Relaxed structures: Zn2Al3InO8

In Zn2Al3InO8, every Al atom was replaced by Sc or Ga. Each began in the structure of Zn2Al3InO8, and the atoms and the lattice relaxed within its symmetry.

Zn2Al3InO8 (R-3m), relaxed in r2SCAN+D3(BJ)-ATM:
{"group": "R-3m", "cell": {"a": 5.772, "c": 14.79}, "sites": [["Al", "9e", 0, 0.5, 0], ["In", "3b", 0, 0, 0.5], ["O", "6c", 0, 0, 0.2624], ["O", "18h", 0.0236, 0.5118, 0.2641], ["Zn", "6c", 0, 0, 0.1246]]}

Zn2Sc3InO8 (R-3m), relaxed in r2SCAN:
{"group": "R-3m", "cell": {"a": 6.214, "c": 15.169}, "sites": [["In", "3a", 0, 0, 0], ["O", "6c", 0, 0, 0.2406], ["O", "18h", 0.0168, 0.5084, 0.7552], ["Sc", "9d", 0, 0.5, 0.5], ["Zn", "6c", 0, 0, 0.3748]]}

Zn2Sc3InO8 (R-3m), relaxed in r2SCAN+D3(BJ)-ATM:
{"group": "R-3m", "cell": {"a": 6.201, "c": 15.135}, "sites": [["In", "3a", 0, 0, 0], ["O", "6c", 0, 0, 0.2408], ["O", "18h", 0.0164, 0.5082, 0.7551], ["Sc", "9d", 0, 0.5, 0.5], ["Zn", "6c", 0, 0, 0.3748]]}

Zn2Sc3InO8 (R-3m), held on the lattice of Zn2Al3InO8, relaxed in r2SCAN:
{"group": "R-3m", "cell": {"a": 5.784, "c": 14.816}, "sites": [["In", "3b", 0, 0, 0.5], ["O", "6c", 0, 0, 0.2573], ["O", "18h", 0.0089, 0.5045, 0.2545], ["Sc", "9e", 0, 0.5, 0], ["Zn", "6c", 0, 0, 0.1305]]}

Zn2Sc3InO8 (R-3m), held on the lattice of Zn2Al3InO8, relaxed in PBEsol:
{"group": "R-3m", "cell": {"a": 5.793, "c": 14.81}, "sites": [["In", "3b", 0, 0, 0.5], ["O", "6c", 0, 0, 0.2576], ["O", "18h", 0.0084, 0.5042, 0.2549], ["Sc", "9e", 0, 0.5, 0], ["Zn", "6c", 0, 0, 0.1306]]}

Zn2Sc3InO8 (R-3m), held on the lattice of Zn2Al3InO8, relaxed in r2SCAN+D3(BJ)-ATM:
{"group": "R-3m", "cell": {"a": 5.772, "c": 14.79}, "sites": [["In", "3b", 0, 0, 0.5], ["O", "6c", 0, 0, 0.2572], ["O", "18h", 0.0087, 0.5043, 0.2545], ["Sc", "9e", 0, 0.5, 0], ["Zn", "6c", 0, 0, 0.1306]]}
